Relaxed structures from a DFT study of Na on Ti's site in TiO2 (P42/mnm)

They can include metastable forms and reference structures, such as a clean host or a free molecule. Learned potentials proposed many of the starting structures, and made any amorphous part.

A periodic cell (NaO128Ti63, atomic moments summing to 0.9 μB), relaxed in r2SCAN:
192
Lattice="-9.1927 -9.1927 0 9.1927 -9.1927 0 0 -9.1927 11.8124" pbc="T T T"
O -1.387 -15.198 0.003
Ti 0.03 -13.813 0.007
O -3.173 -12.395 0.005
O 1.413 -12.42 -0.001
O -5.919 -10.626 0.009
O -1.374 -10.599 0.001
O 3.228 -10.617 0.002
Ti -4.551 -9.181 0.004
Ti 4.607 -9.209 0.003
O -3.171 -7.804 0.004
O 6.042 -7.82 0.006
O -1.384 -5.987 0.003
O 3.224 -6 -0.001
Ti 0.016 -4.586 0.003
O -3.248 -3.25 0.004
Ti -4.538 -13.82 0.067
Na 8.959 -9.073 0.06
Ti -2.251 -16.108 1.49
O 0.908 -14.764 1.475
O -3.685 -14.678 1.501
O -5.478 -12.904 1.477
O -0.868 -12.901 1.47
O 3.68 -12.939 1.478
Ti -2.266 -11.497 1.479
Ti 2.314 -11.507 1.483
Ti 6.934 -11.474 1.456
Ti -6.934 -11.402 1.479
O -3.662 -10.078 1.478
O 0.918 -10.1 1.465
O 5.515 -10.091 1.487
O -5.51 -8.298 1.466
O -0.888 -8.296 1.465
O 3.71 -8.297 1.464
Ti -2.276 -6.889 1.483
Ti 2.313 -6.894 1.465
O -3.719 -5.531 1.472
O 0.928 -5.483 1.464
O -0.886 -3.705 1.486
O -8.206 -10.096 1.634
Ti 2.465 -15.961 1.677
O -0.938 -17.341 1.775
Ti 0.042 -18.383 2.932
O -1.375 -10.598 2.949
O 3.214 -10.603 2.946
Ti 0.002 -9.185 2.919
O 1.412 -7.793 2.929
O -1.389 -5.989 2.944
O 3.217 -5.994 2.942
O -3.237 -16.952 2.996
O 1.466 -16.962 2.97
O 3.25 -15.158 3.043
O -1.429 -15.11 3.004
Ti -0.002 -13.809 2.971
Ti -4.603 -13.749 2.957
Ti 4.707 -13.731 2.955
O -7.76 -12.409 2.976
O -3.175 -12.384 2.954
O 1.413 -12.405 2.954
O 6.01 -12.394 2.968
O -5.935 -10.608 2.98
O 7.812 -10.598 2.963
Ti -4.578 -9.21 2.962
Ti 4.63 -9.17 2.951
O -3.196 -7.788 2.95
Ti 0.034 -4.575 2.954
O 3.707 -17.495 4.447
Ti -2.276 -16.084 4.442
O -3.685 -14.669 4.446
O 0.913 -14.698 4.444
O 5.506 -14.673 4.44
O -5.473 -12.877 4.446
O -0.866 -12.874 4.442
O 3.709 -12.877 4.419
O 8.31 -12.881 4.423
Ti -6.88 -11.483 4.439
Ti -2.283 -11.501 4.432
Ti 2.32 -11.491 4.417
Ti 6.929 -11.469 4.437
O -3.668 -10.087 4.434
O 0.917 -10.095 4.401
O 5.517 -10.092 4.426
O -0.89 -8.292 4.403
O 3.693 -8.308 4.429
Ti -2.296 -6.883 4.423
Ti 2.323 -6.881 4.383
O 0.908 -5.505 4.424
O 0.939 -19.275 4.485
O -0.886 -17.462 4.5
Ti 2.269 -16.145 4.537
Ti 0.03 -9.218 5.841
O -1.381 -19.792 5.916
Ti -4.584 -18.377 5.897
Ti -0.009 -18.403 5.896
O -3.191 -16.976 5.92
O 5.994 -16.975 5.893
O -5.975 -15.18 5.86
O -1.379 -15.169 5.93
O 3.206 -15.184 5.925
O 7.793 -15.168 5.891
Ti -9.171 -13.79 5.898
Ti -4.565 -13.798 5.896
Ti 0.026 -13.787 5.92
Ti 4.559 -13.738 5.902
O -7.776 -12.392 5.91
O -3.167 -12.379 5.92
O 1.417 -12.384 5.914
O 6.003 -12.386 5.909
O -5.961 -10.602 5.928
O -1.376 -10.585 5.899
O 3.215 -10.592 5.907
Ti -4.582 -9.199 5.914
O 1.407 -7.796 5.859
O 1.405 -16.985 5.96
Ti -6.893 -16.115 7.286
O 0.917 -10.066 7.338
O -0.912 -8.259 7.307
O -0.878 -22.073 7.378
Ti -2.288 -20.703 7.388
Ti 2.314 -20.692 7.392
O -3.663 -19.288 7.369
O 0.919 -19.294 7.406
O -5.471 -17.491 7.372
O -0.884 -17.488 7.403
O 3.697 -17.495 7.382
Ti -2.274 -16.088 7.386
Ti 2.33 -16.069 7.439
Ti 6.861 -16.042 7.363
O -8.278 -14.679 7.361
O -3.677 -14.69 7.387
O 0.935 -14.664 7.409
O 5.489 -14.669 7.359
O -5.482 -12.896 7.389
O -0.876 -12.876 7.39
O 3.691 -12.883 7.403
Ti -2.258 -11.466 7.384
Ti 2.27 -11.438 7.383
O -3.655 -10.078 7.397
O -7.785 -16.937 8.739
Ti -0.007 -23.001 8.843
Ti -4.546 -18.408 8.842
Ti 0.015 -18.395 8.844
O 5.949 -16.945 8.824
O -5.966 -15.182 8.787
O 7.761 -15.122 8.811
Ti 4.649 -13.806 8.847
Ti -4.525 -13.736 8.837
O -3.186 -12.389 8.834
Ti -0.107 -9.065 8.766
O -3.179 -21.59 8.864
O 1.412 -21.603 8.869
O -1.381 -19.794 8.866
O 3.219 -19.797 8.87
Ti 4.612 -18.372 8.863
O -3.157 -16.995 8.857
O 1.413 -16.98 8.876
O -1.378 -15.177 8.871
O 3.23 -15.191 8.877
Ti 0.013 -13.766 8.873
O 1.367 -12.295 8.913
O -1.32 -10.602 8.884
O 3.238 -10.581 8.867
O 8.247 -17.361 10.092
Ti -6.811 -16.011 10.155
O 0.894 -23.965 10.337
O -0.869 -22.098 10.344
O 3.683 -22.126 10.333
Ti -2.265 -20.694 10.344
Ti 2.307 -20.7 10.333
O -3.667 -19.295 10.338
O 0.921 -19.294 10.341
O 5.516 -19.283 10.324
O -0.882 -17.489 10.341
O -5.383 -17.423 10.296
Ti -2.274 -16.086 10.333
Ti 6.902 -16.092 10.334
O -3.711 -14.721 10.335
O 0.937 -14.663 10.341
O 5.505 -14.678 10.334
O -0.913 -12.916 10.338
O 3.723 -12.907 10.337
O 1.258 -9.704 10.32
O 3.709 -17.49 10.351
Ti 2.313 -16.087 10.355
Ti 2.453 -11.594 10.36
Ti -2.29 -11.495 10.371
O -7.469 -17.875 11.062
Ti 0.02 -18.397 11.792
O 1.409 -16.982 11.811
O -6.101 -15.307 11.801
Ti -4.601 -13.805 11.798
O 1.377 -12.321 11.788
O -1.465 -10.722 11.805

A periodic cell (NaO52Ti25, charge +1), relaxed in HSE06:
78
Lattice="9.1927 0 -2.9531 0 4.5963 -8.8593 4.5963 9.1927 0" pbc="T T T"
Ti 6.94 6.835 -10.335
O 10.075 8.199 -10.327
O 8.296 10.015 -10.323
Ti 11.488 11.482 -10.309
O 10.048 12.957 -10.31
O 8.225 5.598 -10.082
Ti 9.222 4.606 -8.906
O 3.069 7.676 -8.864
Ti 4.638 9.258 -8.869
O 5.954 10.662 -8.89
O 12.353 12.373 -8.854
O 5.887 6.037 -8.838
O 10.639 6.047 -8.819
O 7.741 7.819 -8.804
Ti 9.237 9.067 -8.828
O 10.553 10.572 -8.834
O 7.871 12.305 -8.845
Ti 4.721 4.569 -8.745
O 5.494 3.734 -7.351
O 3.646 5.478 -7.354
O 8.248 5.517 -7.35
Ti 6.89 6.896 -7.37
O 5.451 8.309 -7.387
O 8.275 10.049 -7.402
O 3.679 10.069 -7.369
O 12.879 10.117 -7.406
Ti 11.442 11.48 -7.401
Ti 6.867 11.618 -7.421
O 10.084 8.296 -7.344
O 1.002 3.699 -7.202
Ti 11.402 6.832 -7.227
Ti 2.472 7.033 -7.156
O 3.254 3.172 -5.895
O 7.723 3.23 -5.937
Ti 9.021 4.593 -5.947
O 5.962 6.03 -5.881
O 10.559 5.99 -5.88
O 7.75 7.796 -5.899
Ti 4.696 9.241 -5.942
Ti 9.099 9.338 -5.949
O 6.022 10.587 -5.914
O 10.513 10.64 -5.924
Ti 4.507 4.628 -5.814
O 3.241 7.834 -5.819
O 12.817 10.197 -4.644
Ti 2.212 2.328 -4.473
Ti 6.836 6.971 -4.468
O 10.099 8.288 -4.465
Ti 6.886 2.26 -4.403
O 0.89 3.733 -4.399
O 10.028 3.657 -4.421
O 5.497 3.765 -4.397
O 8.252 5.446 -4.407
O 3.688 5.501 -4.385
O 5.508 8.342 -4.436
O 8.29 10.047 -4.392
Ti 11.542 6.85 -4.336
Ti 9.275 9.037 -3.096
O 1.372 1.531 -3.035
O 3.237 3.216 -2.993
Ti 9.195 4.596 -2.986
O 7.898 7.689 -2.981
Ti 4.474 9.311 -3.005
Na 9.081 0.051 -2.929
O 5.956 1.39 -2.93
O 7.762 3.149 -2.943
Ti 4.738 4.652 -2.928
O 10.52 5.941 -2.924
O 5.951 6.101 -2.876
O 12.267 7.668 -2.919
O 3.247 7.766 -2.884
Ti 2.313 2.561 -1.645
O 5.958 8.661 -1.561
Ti 7.098 6.789 -1.472
O 3.332 0.775 -1.368
O 5.474 3.743 -1.446
O 3.646 5.434 -1.448
O 2.013 0.484 -0.877

A periodic cell (NaO52Ti25, net moment 1 μB), relaxed in HSE06:
78
Lattice="9.1927 0 -2.9531 0 4.5963 -8.8593 4.5963 9.1927 0" pbc="T T T"
Ti 6.947 6.883 -10.321
O 10.081 8.188 -10.319
O 8.31 10.017 -10.32
Ti 11.487 11.458 -10.309
O 10.08 12.893 -10.308
O 8.229 5.64 -10.021
Ti 9.216 4.594 -8.893
Ti 4.622 4.692 -8.871
O 3.077 7.669 -8.862
Ti 4.593 9.221 -8.899
O 5.964 10.642 -8.883
O 7.833 12.344 -8.866
O 12.36 12.374 -8.861
O 5.937 6.042 -8.803
O 10.649 6.021 -8.816
O 7.734 7.848 -8.792
Ti 9.227 9.098 -8.769
O 10.561 10.567 -8.833
O 5.48 3.749 -7.391
O 3.646 5.486 -7.383
Ti 6.909 6.881 -7.358
O 5.456 8.297 -7.391
O 3.677 10.042 -7.378
O 8.302 10.049 -7.384
O 12.874 10.124 -7.436
Ti 6.849 11.63 -7.43
Ti 11.388 11.562 -7.408
O 8.281 5.518 -7.325
O 10.094 8.276 -7.339
O 0.962 3.691 -7.226
Ti 11.423 6.807 -7.24
Ti 2.455 7.038 -7.155
Ti 4.71 9.242 -5.961
O 3.247 3.185 -5.918
O 7.721 3.249 -5.945
Ti 4.561 4.592 -5.876
Ti 9.055 4.578 -5.911
O 5.979 6.024 -5.875
O 10.578 5.963 -5.881
O 7.765 7.797 -5.873
Ti 9.139 9.312 -5.886
O 6.031 10.58 -5.926
O 10.522 10.651 -5.928
O 3.239 7.824 -5.819
O 12.815 10.22 -4.681
Ti 2.226 2.339 -4.475
Ti 6.889 2.268 -4.411
O 10.06 3.591 -4.409
O 0.889 3.72 -4.398
O 5.487 3.749 -4.412
O 8.292 5.439 -4.389
O 3.703 5.494 -4.405
Ti 6.855 6.979 -4.449
O 5.499 8.322 -4.44
O 10.094 8.293 -4.438
O 8.311 10.084 -4.4
Ti 11.462 6.904 -4.337
O 1.413 1.458 -3.063
Ti 4.421 9.309 -3.06
O 3.209 3.204 -2.996
Ti 9.26 4.514 -2.996
Ti 9.235 9.136 -2.961
Na 8.873 0.11 -2.891
O 6.057 1.369 -2.944
O 7.777 3.161 -2.935
Ti 4.687 4.674 -2.947
O 10.538 5.919 -2.926
O 5.962 6.076 -2.889
O 12.279 7.629 -2.924
O 3.235 7.764 -2.898
O 7.821 7.763 -2.935
Ti 2.397 2.366 -1.648
O 3.797 0.951 -1.527
O 5.462 3.72 -1.458
O 3.657 5.442 -1.461
Ti 7.105 6.733 -1.453
O 5.818 8.695 -1.492
O 1.652 0.479 -0.754

A periodic cell (NaO52Ti25, charge -1), relaxed in HSE06:
78
Lattice="9.1927 0 -2.9531 0 4.5963 -8.8593 4.5963 9.1927 0" pbc="T T T"
Ti 6.947 6.884 -10.315
O 10.068 8.207 -10.328
O 8.293 10.067 -10.318
Ti 11.495 11.453 -10.312
O 10.091 12.873 -10.308
O 8.224 5.63 -10.03
Ti 9.206 4.601 -8.883
Ti 4.62 4.685 -8.874
O 3.075 7.654 -8.859
Ti 4.621 9.225 -8.874
O 5.958 10.656 -8.887
O 7.811 12.386 -8.857
O 12.369 12.367 -8.86
O 5.945 6.041 -8.803
O 10.64 6.021 -8.821
O 7.735 7.85 -8.804
Ti 9.19 9.135 -8.787
O 10.568 10.565 -8.835
O 5.49 3.74 -7.398
O 3.663 5.488 -7.378
O 5.46 8.302 -7.392
O 10.092 8.28 -7.354
O 3.676 10.041 -7.381
O 8.297 10.054 -7.389
O 12.885 10.106 -7.422
Ti 11.422 11.522 -7.405
Ti 6.833 11.629 -7.401
O 8.28 5.517 -7.323
Ti 6.9 6.882 -7.348
O 0.955 3.686 -7.208
Ti 11.427 6.821 -7.242
Ti 2.44 7.023 -7.162
O 3.254 3.186 -5.929
O 7.729 3.244 -5.948
Ti 4.58 4.575 -5.889
Ti 9.086 4.559 -5.914
O 5.983 6.014 -5.887
O 10.569 5.967 -5.887
O 7.767 7.793 -5.877
Ti 4.719 9.271 -5.91
Ti 9.151 9.282 -5.894
O 6.037 10.582 -5.926
O 10.512 10.657 -5.939
O 3.227 7.815 -5.832
O 12.773 10.2 -4.708
O 5.5 8.301 -4.456
O 10.116 8.293 -4.461
Ti 6.891 2.268 -4.419
Ti 2.287 2.359 -4.409
O 10.053 3.609 -4.41
O 0.898 3.731 -4.396
O 5.486 3.746 -4.406
O 8.272 5.439 -4.399
O 3.691 5.48 -4.408
Ti 6.876 6.939 -4.429
O 8.328 10.077 -4.409
Ti 11.466 6.893 -4.344
O 1.393 1.444 -3.118
O 6.076 1.361 -2.953
O 3.208 3.165 -2.967
Ti 9.242 4.527 -2.985
O 7.854 7.744 -2.975
Ti 9.26 9.15 -2.957
Ti 4.486 9.257 -2.995
Na 8.908 0.091 -2.907
O 7.775 3.164 -2.936
Ti 4.641 4.652 -2.938
O 10.533 5.924 -2.934
O 5.946 6.092 -2.881
O 12.276 7.628 -2.928
O 3.248 7.74 -2.906
O 3.861 0.937 -1.555
Ti 2.332 2.251 -1.554
O 5.465 3.72 -1.457
O 3.652 5.431 -1.457
Ti 7.064 6.837 -1.457
O 5.792 8.725 -1.506
O 1.548 0.699 -0.78

A periodic cell (NaO52Ti25, charge -3), relaxed in HSE06:
78
Lattice="9.1927 0 -2.9531 0 4.5963 -8.8593 4.5963 9.1927 0" pbc="T T T"
Ti 11.521 11.454 -10.364
Ti 6.934 6.836 -10.349
O 10.073 8.289 -10.319
O 8.293 10.063 -10.338
O 10.071 12.899 -10.317
O 8.213 5.569 -10.098
Ti 9.175 4.586 -8.895
O 1.527 6.115 -8.855
O 3.24 7.846 -8.853
Ti 4.622 9.162 -8.856
Ti 9.147 9.213 -8.867
O 5.987 10.64 -8.853
O 7.759 12.414 -8.855
O 12.356 12.377 -8.863
Ti 4.611 4.616 -8.848
O 5.944 6.031 -8.824
O 10.606 6.015 -8.85
O 7.757 7.826 -8.825
O 10.559 10.585 -8.844
O 5.472 3.714 -7.399
O 3.691 5.492 -7.363
Ti 2.289 6.893 -7.391
Ti 6.931 6.88 -7.375
Ti 11.462 6.904 -7.382
O 5.493 8.323 -7.381
O 10.08 8.295 -7.374
O 3.705 10.105 -7.378
O 8.294 10.076 -7.373
O 12.884 10.106 -7.427
Ti 6.843 11.547 -7.374
Ti 11.479 11.468 -7.405
O 8.282 5.51 -7.341
O 0.965 3.628 -7.145
O 3.239 3.174 -5.873
O 7.747 3.227 -5.943
Ti 4.588 4.579 -5.883
Ti 9.203 4.576 -5.92
O 5.998 6.002 -5.905
O 10.578 5.984 -5.927
O 3.203 7.808 -5.883
O 7.789 7.791 -5.903
Ti 4.603 9.168 -5.873
Ti 9.178 9.216 -5.916
O 6.038 10.568 -5.862
O 10.543 10.62 -5.936
O 12.815 10.166 -4.667
O 5.5 8.283 -4.468
Ti 2.299 2.29 -4.419
Ti 6.943 2.258 -4.446
O 0.897 3.685 -4.38
O 5.487 3.719 -4.434
O 10.077 3.69 -4.434
O 3.704 5.496 -4.432
O 8.288 5.473 -4.424
Ti 6.886 6.867 -4.43
Ti 11.514 6.887 -4.421
O 10.088 8.302 -4.443
O 8.31 10.08 -4.41
Na 9.187 0.006 -2.951
O 6.024 1.379 -2.951
O 3.225 3.21 -2.961
O 7.797 3.152 -2.955
Ti 4.599 4.572 -2.953
O 10.55 5.941 -2.956
O 6.028 5.972 -2.981
O 12.253 7.682 -2.954
O 3.177 7.779 -2.957
O 7.84 7.761 -2.981
Ti 9.198 9.145 -2.955
O 1.429 1.414 -2.946
Ti 9.187 4.608 -2.949
Ti 4.591 9.198 -2.918
O 5.567 8.227 -1.706
O 3.707 0.898 -1.491
O 5.493 3.729 -1.469
O 3.71 5.507 -1.49
Ti 6.833 6.954 -1.473
Ti 2.308 2.287 -1.449

A periodic cell (NaO52Ti25, charge +1), relaxed in DD-RSH-CAM:
78
Lattice="9.1927 0 -2.9531 0 4.5963 -8.8593 4.5963 9.1927 0" pbc="T T T"
Ti 6.942 6.828 -10.33
O 10.072 8.213 -10.318
O 8.304 10.019 -10.321
Ti 11.486 11.464 -10.31
O 10.031 12.958 -10.308
O 8.229 5.594 -10.086
Ti 9.219 4.61 -8.903
O 3.046 7.661 -8.864
Ti 4.667 9.277 -8.869
O 5.97 10.666 -8.888
O 12.342 12.37 -8.86
O 5.895 6.033 -8.837
O 10.644 6.049 -8.818
O 7.737 7.815 -8.807
Ti 9.228 9.076 -8.819
O 10.555 10.573 -8.831
O 7.857 12.311 -8.839
Ti 4.71 4.572 -8.746
O 5.486 3.732 -7.356
Ti 6.891 6.897 -7.368
O 5.452 8.317 -7.39
O 8.285 10.047 -7.394
O 3.691 10.071 -7.372
O 12.884 10.118 -7.407
Ti 11.445 11.486 -7.402
Ti 6.868 11.62 -7.402
O 3.656 5.484 -7.349
O 8.252 5.513 -7.347
O 10.082 8.292 -7.346
O 0.995 3.691 -7.192
Ti 11.416 6.844 -7.232
Ti 2.464 7.035 -7.158
O 3.246 3.179 -5.889
O 7.72 3.23 -5.939
Ti 9.026 4.596 -5.943
O 5.97 6.032 -5.881
O 10.566 5.987 -5.891
O 7.744 7.793 -5.9
Ti 4.694 9.241 -5.933
Ti 9.117 9.325 -5.947
O 6.026 10.59 -5.908
O 10.521 10.64 -5.924
Ti 4.521 4.629 -5.818
O 3.242 7.837 -5.825
O 12.819 10.202 -4.649
Ti 2.216 2.335 -4.469
Ti 6.84 6.97 -4.465
O 10.096 8.283 -4.462
Ti 6.889 2.265 -4.41
O 0.88 3.734 -4.4
O 10.025 3.662 -4.424
O 5.49 3.768 -4.395
O 8.259 5.442 -4.408
O 3.698 5.505 -4.388
Ti 11.529 6.835 -4.351
O 5.506 8.342 -4.437
O 8.3 10.046 -4.397
Ti 9.284 9.044 -3.096
O 1.37 1.533 -3.037
O 3.229 3.222 -2.985
Ti 9.191 4.588 -2.982
O 7.894 7.691 -2.983
Ti 4.476 9.32 -3.006
O 5.972 1.385 -2.934
O 7.763 3.143 -2.941
Ti 4.73 4.659 -2.929
O 10.52 5.93 -2.93
O 5.971 6.095 -2.876
O 12.238 7.65 -2.922
O 3.244 7.771 -2.884
Na 13.656 9.203 -2.934
Ti 2.298 2.558 -1.645
O 5.957 8.661 -1.567
Ti 7.11 6.799 -1.477
O 3.308 0.769 -1.362
O 5.469 3.749 -1.448
O 3.661 5.443 -1.444
O 2.001 0.487 -0.887

A periodic cell (NaO52Ti25, net moment 1 μB), relaxed in DD-RSH-CAM:
78
Lattice="9.1927 0 -2.9531 0 4.5963 -8.8593 4.5963 9.1927 0" pbc="T T T"
Ti 6.951 6.878 -10.313
O 10.087 8.199 -10.31
O 8.323 10.012 -10.322
Ti 11.476 11.446 -10.312
O 10.071 12.898 -10.308
O 8.228 5.636 -10.021
Ti 9.213 4.604 -8.887
Ti 4.622 4.694 -8.869
O 3.063 7.651 -8.863
Ti 4.62 9.241 -8.894
O 5.977 10.638 -8.888
O 7.825 12.346 -8.87
O 12.348 12.372 -8.866
O 5.943 6.039 -8.802
O 10.659 6.035 -8.818
O 7.742 7.839 -8.789
Ti 9.218 9.109 -8.763
O 10.559 10.568 -8.829
O 5.474 3.752 -7.391
O 3.654 5.495 -7.373
Ti 6.908 6.883 -7.352
O 5.457 8.306 -7.388
O 3.685 10.045 -7.379
O 8.31 10.05 -7.375
O 12.878 10.127 -7.442
Ti 6.844 11.639 -7.425
Ti 11.39 11.565 -7.411
O 8.278 5.517 -7.319
O 10.094 8.275 -7.341
O 0.96 3.687 -7.206
Ti 11.433 6.817 -7.243
Ti 2.457 7.042 -7.161
Ti 4.705 9.245 -5.957
O 3.237 3.191 -5.916
O 7.722 3.245 -5.95
Ti 4.566 4.593 -5.872
Ti 9.065 4.576 -5.914
O 5.983 6.027 -5.871
O 10.581 5.967 -5.89
O 7.757 7.796 -5.869
Ti 9.15 9.3 -5.884
O 6.031 10.59 -5.926
O 10.525 10.651 -5.927
O 3.238 7.825 -5.825
O 12.807 10.217 -4.689
Ti 2.228 2.339 -4.476
Ti 6.893 2.272 -4.418
O 10.067 3.592 -4.416
O 0.889 3.715 -4.401
O 5.484 3.75 -4.41
O 8.3 5.434 -4.397
O 3.705 5.497 -4.403
Ti 6.85 6.983 -4.437
O 5.496 8.329 -4.443
O 10.091 8.294 -4.429
O 8.316 10.082 -4.407
Ti 11.448 6.887 -4.345
O 1.415 1.469 -3.061
Ti 4.42 9.318 -3.06
O 3.207 3.203 -2.993
Ti 9.259 4.507 -2.999
Ti 9.235 9.154 -2.96
Na 8.856 0.078 -2.891
O 6.057 1.373 -2.947
O 7.782 3.155 -2.934
Ti 4.685 4.673 -2.945
O 10.534 5.91 -2.931
O 5.978 6.064 -2.886
O 12.249 7.61 -2.924
O 3.225 7.775 -2.896
O 7.829 7.756 -2.935
Ti 2.401 2.365 -1.65
O 3.785 0.945 -1.524
O 5.464 3.728 -1.459
O 3.67 5.441 -1.459
Ti 7.123 6.734 -1.459
O 5.802 8.689 -1.506
O 1.63 0.463 -0.773

A periodic cell (NaO52Ti25, charge -1), relaxed in DD-RSH-CAM:
78
Lattice="9.1927 0 -2.9531 0 4.5963 -8.8593 4.5963 9.1927 0" pbc="T T T"
Ti 6.96 6.882 -10.308
O 10.066 8.208 -10.316
O 8.301 10.065 -10.315
Ti 11.493 11.445 -10.318
O 10.085 12.878 -10.308
O 8.223 5.623 -10.037
Ti 9.209 4.617 -8.871
Ti 4.634 4.685 -8.869
O 3.017 7.598 -8.857
Ti 4.704 9.31 -8.879
O 5.969 10.661 -8.883
O 7.805 12.387 -8.86
O 12.357 12.362 -8.864
O 5.948 6.041 -8.807
O 10.636 6.018 -8.816
O 7.735 7.843 -8.806
Ti 9.203 9.127 -8.779
O 10.569 10.564 -8.833
O 5.487 3.738 -7.396
O 3.671 5.482 -7.368
O 5.463 8.311 -7.396
O 10.093 8.277 -7.355
O 3.688 10.049 -7.382
O 8.31 10.044 -7.385
O 12.885 10.104 -7.428
Ti 11.426 11.526 -7.415
Ti 6.849 11.653 -7.379
O 8.278 5.512 -7.326
Ti 6.896 6.89 -7.341
O 0.959 3.683 -7.19
Ti 11.439 6.824 -7.25
Ti 2.437 7.017 -7.172
O 3.251 3.19 -5.926
O 7.726 3.239 -5.949
Ti 4.577 4.581 -5.885
Ti 9.074 4.566 -5.899
O 5.988 6.018 -5.886
O 10.579 5.971 -5.893
O 7.758 7.787 -5.879
Ti 4.707 9.276 -5.916
Ti 9.153 9.29 -5.888
O 6.037 10.587 -5.932
O 10.513 10.657 -5.937
O 3.23 7.813 -5.84
O 12.756 10.196 -4.705
O 5.496 8.301 -4.455
O 10.109 8.288 -4.454
Ti 6.888 2.273 -4.422
Ti 2.261 2.367 -4.404
O 10.044 3.614 -4.418
O 0.891 3.735 -4.399
O 5.479 3.749 -4.407
O 8.285 5.43 -4.402
O 3.699 5.483 -4.406
Ti 6.848 6.954 -4.429
O 8.328 10.07 -4.41
Ti 11.453 6.886 -4.348
O 1.378 1.451 -3.128
O 6.067 1.367 -2.953
O 3.204 3.157 -2.97
Ti 9.253 4.51 -2.992
O 7.85 7.739 -2.973
Ti 9.278 9.17 -2.96
Ti 4.479 9.267 -2.985
Na 8.917 0.052 -2.904
O 7.776 3.156 -2.935
Ti 4.642 4.641 -2.93
O 10.531 5.911 -2.934
O 5.966 6.08 -2.884
O 12.255 7.617 -2.929
O 3.236 7.743 -2.902
O 3.852 0.926 -1.55
Ti 2.343 2.232 -1.548
O 5.466 3.731 -1.454
O 3.666 5.435 -1.454
Ti 7.116 6.84 -1.482
O 5.772 8.739 -1.527
O 1.52 0.702 -0.802

A periodic cell (NaO52Ti25, charge -3), relaxed in DD-RSH-CAM:
78
Lattice="9.1927 0 -2.9531 0 4.5963 -8.8593 4.5963 9.1927 0" pbc="T T T"
Ti 11.522 11.456 -10.366
Ti 6.936 6.834 -10.342
O 10.074 8.293 -10.316
O 8.297 10.057 -10.336
O 10.065 12.9 -10.313
O 8.217 5.565 -10.098
Ti 9.177 4.586 -8.894
O 1.529 6.117 -8.856
O 3.238 7.846 -8.854
Ti 4.619 9.169 -8.856
Ti 9.152 9.212 -8.864
O 5.993 10.646 -8.855
O 7.756 12.409 -8.856
O 12.351 12.374 -8.859
Ti 4.606 4.618 -8.848
O 5.944 6.035 -8.826
O 10.61 6.018 -8.849
O 7.754 7.824 -8.826
O 10.565 10.59 -8.842
O 5.469 3.716 -7.399
O 3.698 5.493 -7.363
Ti 2.288 6.893 -7.394
Ti 6.931 6.879 -7.379
Ti 11.463 6.903 -7.381
O 5.493 8.326 -7.385
O 10.078 8.295 -7.372
O 3.704 10.1 -7.378
O 8.298 10.07 -7.373
O 12.892 10.099 -7.428
Ti 11.484 11.47 -7.4
Ti 6.841 11.55 -7.37
O 8.289 5.5 -7.339
O 0.961 3.632 -7.145
O 3.238 3.171 -5.874
O 7.742 3.227 -5.941
Ti 4.586 4.58 -5.885
Ti 9.203 4.576 -5.914
O 6.004 6.007 -5.905
O 10.582 5.989 -5.923
O 3.2 7.804 -5.885
O 7.783 7.784 -5.903
Ti 4.602 9.169 -5.883
Ti 9.181 9.215 -5.916
O 6.042 10.569 -5.866
O 10.543 10.623 -5.936
O 12.819 10.163 -4.666
Ti 6.945 2.254 -4.451
O 5.493 8.291 -4.469
Ti 2.296 2.29 -4.422
O 0.891 3.69 -4.381
O 5.483 3.724 -4.435
O 10.076 3.694 -4.434
O 3.706 5.496 -4.434
O 8.29 5.469 -4.42
Ti 6.886 6.869 -4.426
Ti 11.515 6.888 -4.416
O 10.083 8.303 -4.443
O 8.313 10.078 -4.409
Na 9.187 0.006 -2.951
O 6.028 1.386 -2.951
O 7.79 3.147 -2.954
O 3.22 3.203 -2.964
Ti 4.597 4.574 -2.955
O 10.55 5.942 -2.953
O 6.032 5.971 -2.98
O 12.252 7.68 -2.952
O 3.172 7.774 -2.957
O 7.839 7.759 -2.98
Ti 9.202 9.146 -2.955
O 1.435 1.416 -2.95
Ti 9.189 4.601 -2.948
Ti 4.59 9.196 -2.916
O 5.563 8.231 -1.705
O 3.714 0.899 -1.495
O 5.489 3.735 -1.471
O 3.708 5.501 -1.491
Ti 6.832 6.957 -1.478
Ti 2.304 2.288 -1.447
